Computed properties of Na2InScSeS3 (Pm)

Na2InScSeS3 was derived from Na2YScSe4 (P2/m) by replacing 75% of the Se by S in an ordered pattern, then replacing Y by In.

Structure relaxed by r2SCAN in our DFT code. Also run on that structure: the hybrid HSE06 (our DFT code). Relaxed separately: PBEsol (our DFT code).

Computing times, on virtual CPUs of a shared AMD EPYC server
Method | k-points | One run
r2SCAN (our DFT code) | 4×6×4 | 70 s on 1 CPU
PBEsol (our DFT code) | 4×6×4 | 34 s on 1 CPU
r2SCAN+SOC (our DFT code) | 4×6×4 | 78 s on 2 CPUs
HSE06 (our DFT code) | 2×4×2 | 43 s on 1 CPU
PBE0 (our DFT code) | 2×4×2 | 43 s on 1 CPU
One run is the wall time to compute the 8-atom cell from scratch, at fixed geometry with those k-points, plus any analysis of its bands, orbitals and charges, which differs between methods.

The formation energy's elemental references include the S8 molecule.

The crystal is monoclinic (Pm). Its primitive cell in JSON:
{"lattice_angstrom": [[6.6573, 0.0, -0.0198], [0.0, 3.8303, 0.0], [-2.2371, 0.0, 6.7]], "species": ["Na", "Na", "Sc", "S", "S", "S", "Se", "In"], "fractional": [[0.008, 0.0, 0.009], [0.4944, 0.5, 0.0022], [0.4938, 0.0, 0.4923], [0.2413, 0.0, 0.7108], [0.7584, 0.0, 0.2816], [0.2659, 0.5, 0.2789], [0.7377, 0.5, 0.7281], [0.0005, 0.5, 0.4971]]}

Property | r2SCAN | HSE06 | PBEsol
Band gap (eV) | 1.50 | 2.02 | 0.99
Formation energy (eV/atom) | −1.520 | n/a | −1.292
Volume per atom (Å³) | 21.33 | n/a | 20.99
Mean static permittivity | 15.3 | n/a | n/a
Bulk modulus (GPa) | n/a | n/a | 50

In r2SCAN the gap is indirect; the valence edge is mainly Se p and S p; the conduction edge is mainly In s and Sc d. PBE0 typically makes a semiconductor's gap 0.5 eV too wide. The hybrid PBE0 in our DFT code disagrees on the band gap, giving 2.72 eV. TM in the program VASP has no result, as its relaxation didn't settle in 14 steps.

At 0 K, r2SCAN finds no imaginary vibration at the zone centre.